Relaxed structures: Pb7SnSe3Te5

In Pb7SnSe3Te5, one Pb atom in 14 (site 2 of 7) was replaced by Na, In or Sb. All runs used one cell of 32 atoms, in which the atoms and the lattice relaxed.

Pb7SnSe3Te5 (P1), relaxed in r2SCAN:
32
Lattice="-7.4866 2.261 -0.0021 -0.0026 9.0352 0.0016 2.7184 -4.5211 -15.3579" pbc="T T T"
Pb 0.659 -2.261 -14.386
Pb 0.658 2.256 -14.385
Te -1.436 -0.002 -13.406
Te -1.437 4.516 -13.406
Sn -3.422 2.258 -12.463
Sn -3.424 6.776 -12.462
Te -5.434 -0.001 -11.474
Te -5.435 4.517 -11.473
Pb -0.002 0 -10.427
Pb -0.003 4.518 -10.426
Te -2.179 2.259 -9.54
Te -2.18 6.777 -9.539
Pb -4.211 0.004 -8.445
Pb -4.212 4.522 -8.444
Se 1.227 -0.001 -7.621
Se 1.226 4.517 -7.621
Pb -0.692 2.26 -6.645
Pb -0.693 6.778 -6.644
Se -2.714 -0.001 -5.76
Se -2.716 4.517 -5.759
Pb -4.75 2.259 -4.895
Pb -4.751 6.776 -4.894
Se -6.676 4.518 -3.917
Se -6.677 9.035 -3.916
Pb -1.21 -0.003 -3.066
Pb -1.211 4.514 -3.066
Te -3.277 2.257 -2.03
Te -3.279 6.775 -2.029
Pb -5.429 4.516 -1.096
Pb -5.43 9.034 -1.095
Te -7.455 2.26 -0.027
Te -7.456 6.778 -0.026

Na substituting for Pb (site 2 of 7) in Pb7SnSe3Te5 (P1), 1 in 14, relaxed in r2SCAN:
32
Lattice="-7.4779 2.2329 0.0349 -0.0008 8.929 0.0041 2.7893 -4.4719 -15.392" pbc="T T T"
Te -4.656 6.684 -15.334
Pb 0.719 2.229 -14.42
Pb 0.742 -2.241 -14.347
Te -1.381 -0.012 -13.423
Te -1.381 4.459 -13.421
Sn -3.378 2.215 -12.404
Sn -3.369 6.703 -12.446
Te -5.326 -0.008 -11.46
Te -5.349 4.455 -11.481
Pb 0.052 -0.01 -10.404
Pb -0.035 4.468 -10.37
Te -2.126 2.203 -9.571
Te -2.128 6.713 -9.56
Na -4.239 -0.005 -8.356
Pb -4.15 4.479 -8.43
Se 1.269 0.01 -7.647
Se 1.276 4.441 -7.634
Pb -0.585 2.227 -6.677
Pb -0.631 6.723 -6.668
Se -2.694 4.478 -5.762
Se -2.683 -0.027 -5.747
Pb -4.669 2.209 -4.899
Pb -4.673 6.726 -4.917
Se -6.673 4.445 -3.903
Se -6.671 8.934 -3.905
Pb -1.219 0.004 -3.134
Pb -1.186 4.453 -3.082
Te -3.269 2.238 -2.011
Te -3.281 6.685 -2.005
Pb -5.426 4.459 -1.102
Pb -5.421 8.935 -1.08
Te -7.444 6.701 0.022

Na substituting for Pb (site 2 of 7) in Pb7SnSe3Te5 (P1), 1 in 14, relaxed in PBEsol:
32
Lattice="-7.3832 2.2033 0.0365 -0.0016 8.8078 0.0042 2.7585 -4.4117 -15.1967" pbc="T T T"
Te -4.586 -2.212 -15.151
Pb 0.737 -2.211 -14.171
Pb 0.713 2.2 -14.235
Te -1.358 -0.009 -13.252
Te -1.364 4.399 -13.245
Sn -3.339 2.186 -12.261
Sn -3.332 6.61 -12.287
Te -5.264 -0.011 -11.3
Te -5.289 4.4 -11.322
Pb 0.041 -0.012 -10.284
Pb -0.037 4.408 -10.252
Te -2.112 2.169 -9.442
Te -2.117 6.628 -9.43
Pb -4.118 4.414 -8.319
Na -4.201 -0.004 -8.238
Se 1.248 0.014 -7.544
Se 1.25 4.381 -7.532
Pb -0.618 2.192 -6.591
Pb -0.63 6.625 -6.592
Se -2.639 -0.02 -5.671
Se -2.653 4.415 -5.684
Pb -4.623 6.624 -4.858
Pb -4.604 2.179 -4.847
Se -6.563 4.391 -3.849
Se -6.57 8.811 -3.846
Pb -1.175 0.002 -3.081
Pb -1.144 4.392 -3.048
Te -3.206 2.21 -1.977
Te -3.217 6.597 -1.98
Pb -5.342 4.4 -1.086
Pb -5.333 8.815 -1.077
Te -7.345 6.613 0.026

In substituting for Pb (site 2 of 7) in Pb7SnSe3Te5 (P1), 1 in 14, relaxed in r2SCAN:
32
Lattice="-7.472 2.2566 -0.0062 -0.0026 9.0177 -0.0021 2.7066 -4.5061 -15.2988" pbc="T T T"
Pb 0.66 -2.253 -14.281
Pb 0.642 2.266 -14.336
Te -1.454 -0.004 -13.363
Te -1.464 4.496 -13.349
Sn -3.452 2.268 -12.393
Sn -3.431 6.784 -12.401
Te -5.43 -0.029 -11.368
Te 2.019 2.257 -11.427
Pb 0.009 -0.006 -10.377
Pb -0.086 4.521 -10.355
Te -2.212 2.208 -9.491
Te -2.218 6.785 -9.499
In -4.205 0.035 -8.401
Pb -4.165 4.516 -8.424
Se 1.27 -0.097 -7.614
Se 1.247 4.587 -7.614
Pb -0.634 2.329 -6.634
Pb -0.636 6.801 -6.634
Se -2.784 0.019 -5.84
Se -2.69 4.438 -5.754
Pb -4.681 2.271 -4.891
Pb -4.728 6.832 -4.89
Se -6.68 4.504 -3.927
Se -6.669 8.972 -3.908
Pb -1.215 0.026 -3.072
Pb -1.181 4.508 -3.053
Te -3.276 2.226 -2.006
Te -3.275 6.757 -2.043
Pb -5.414 4.517 -1.099
Pb -5.416 9.015 -1.087
Te -7.458 2.251 -0.069
Te -7.458 6.743 -0.021

In substituting for Pb (site 2 of 7) in Pb7SnSe3Te5 (P1), 1 in 14, relaxed in PBEsol:
32
Lattice="-7.3715 2.226 -0.005 -0.0047 8.8884 -0.0008 2.6728 -4.4442 -15.0863" pbc="T T T"
Pb 0.649 -2.226 -14.081
Pb 0.638 2.228 -14.138
Te -1.428 0.008 -13.169
Te -1.441 4.446 -13.161
Sn -3.418 2.229 -12.219
Sn -3.406 6.682 -12.243
Te -5.373 4.461 -11.27
Te -5.352 -0.012 -11.196
Pb -0.027 -0.003 -10.233
Pb -0.101 4.445 -10.22
Te -2.196 2.183 -9.353
Te -2.194 6.697 -9.366
In -4.179 0.004 -8.284
Pb -4.163 4.448 -8.291
Se 1.245 -0.052 -7.496
Se 1.239 4.514 -7.504
Pb -0.641 2.237 -6.547
Pb -0.679 6.674 -6.54
Se -2.712 0.021 -5.756
Se -2.653 4.429 -5.663
Pb -4.64 2.213 -4.818
Pb -4.649 6.67 -4.837
Se -6.554 4.443 -3.868
Se -6.558 8.884 -3.849
Pb -1.176 0.002 -3.059
Pb -1.152 4.438 -3.013
Te -3.2 2.213 -1.973
Te -3.206 6.673 -2.008
Pb -5.32 4.447 -1.088
Pb -5.335 8.886 -1.082
Te -7.345 2.234 -0.058
Te -7.344 6.661 -0.016

Sb substituting for Pb (site 2 of 7) in Pb7SnSe3Te5 (P1), 1 in 14, relaxed in r2SCAN:
32
Lattice="-7.5138 2.2655 -0.0427 -0.0025 9.0543 0.0071 2.6418 -4.5397 -15.2564" pbc="T T T"
Pb 0.622 -2.286 -14.284
Pb 0.612 2.255 -14.33
Te -1.579 -0.002 -13.325
Te -1.598 4.524 -13.313
Sn -3.512 6.795 -12.46
Sn -3.477 2.227 -12.423
Te 1.902 2.269 -11.364
Te 1.927 -2.289 -11.315
Pb -0.023 -0.009 -10.327
Pb 0.002 4.478 -10.344
Te -2.373 2.184 -9.428
Te -2.398 6.862 -9.434
Sb -4.11 -0.073 -8.453
Pb -4.294 4.497 -8.362
Se 1.15 0.002 -7.556
Se 1.169 4.537 -7.58
Pb -0.636 2.241 -6.593
Pb -0.616 6.777 -6.59
Se -2.839 0.009 -5.875
Se -2.806 4.547 -5.724
Pb -4.701 2.266 -4.913
Pb -4.707 6.779 -4.932
Se -6.746 4.545 -3.92
Se -6.769 9.073 -3.916
Pb -1.155 0.012 -3.113
Pb -1.165 4.528 -3.065
Te -3.325 2.263 -2.02
Te -3.328 6.816 -2.041
Pb -5.388 4.537 -1.155
Pb -5.408 9.053 -1.125
Te -0.02 0.018 -0.048
Te -0.017 4.529 -0.006

Sb substituting for Pb (site 2 of 7) in Pb7SnSe3Te5 (P1), 1 in 14, relaxed in PBEsol:
32
Lattice="-7.3666 2.2296 -0.0541 0.0079 8.945 0.0148 2.5574 -4.4951 -15.0332" pbc="T T T"
Pb 0.55 -2.267 -14.067
Pb 0.553 2.219 -14.105
Te -1.539 -0.017 -13.139
Te -1.55 4.444 -13.119
Sn -3.488 2.202 -12.218
Sn -3.488 6.691 -12.242
Te 1.873 2.238 -11.191
Te 1.886 -2.279 -11.136
Pb -0.116 -0.018 -10.197
Pb -0.135 4.432 -10.186
Te -2.328 2.15 -9.304
Te -2.335 6.762 -9.302
Sb -4.228 -0.043 -8.296
Pb -4.25 4.447 -8.265
Se 1.227 -0.117 -7.481
Se 1.208 4.552 -7.485
Pb -0.711 2.234 -6.498
Pb -0.71 6.698 -6.495
Se -2.732 0.024 -5.783
Se -2.654 4.43 -5.656
Pb -4.664 2.229 -4.837
Pb -4.665 6.72 -4.846
Se -6.557 4.476 -3.904
Se -6.553 8.927 -3.879
Pb -1.158 0.014 -3.072
Pb -1.152 4.466 -3.016
Te -3.199 2.217 -1.993
Te -3.195 6.72 -2.022
Pb -5.293 4.476 -1.137
Pb -5.312 8.934 -1.112
Te -7.336 2.243 -0.102
Te -7.331 6.693 -0.047
